ZnGePAs (P3m1)

ZnGePAs was derived from ZnSnPAs (P3m1; itself made from InP by substitution) by replacing Sn by Ge.

How was it computed?
PBEsol: plane-wave DFT (VASP), gave the structure
MACE-MPA-0: machine-learned potential, relaxed for itself

Computing times, on virtual CPUs of a shared server
Method | k-points | One run
PBEsol (VASP) | 11×11×6 | 71 s on 1 CPU
rSCAN (VASP) | 11×11×6 | 8.2 min on 1 CPU
HSE06 (VASP) | 6×6×3 | 4.3 min on 4 CPUs
MACE-MPA-0 | n/a | under 1 s on 1 CPU
One run is the wall time to compute the 4-atom cell from scratch, at fixed geometry with those k-points, plus any analysis of its bands, orbitals and charges, which differs between methods.

The density of states is a broadened average over interpolated bands, and can be 20% or more from the value at the Fermi level itself. The formation energy's elemental references include orthorhombic P.

Where are the atoms?
The crystal is trigonal (P3m1). Its primitive cell in POSCAR format:
ZnGePAs
1.0
3.9016 0 0
-1.9508 -3.3789 0
0 0 -6.4326
P Zn As Ge
1 1 1 1
Direct
0 0 0.1118
0.3333 0.6667 0.0337
0.3333 0.6667 0.6371
0 0 0.4674

What does the calculation predict?
Formation energy (eV/atom): PBEsol gives −0.111, MACE-MPA-0 gives −0.181
Volume per atom (Å³): PBEsol gives 21.20, MACE-MPA-0 gives 21.99
Bulk modulus (GPa): PBEsol gives 70, MACE-MPA-0 gives 65
Density of states at E_F (states/eV per atom): PBEsol gives 0.11
Shear modulus (GPa): PBEsol gives 35, MACE-MPA-0 gives 28
Highest phonon at Γ (cm⁻¹): PBEsol gives 365, MACE-MPA-0 gives 352

It has no band gap in PBEsol.

What is known of its stability?
At 0 K, PBEsol finds no imaginary vibration at the zone centre.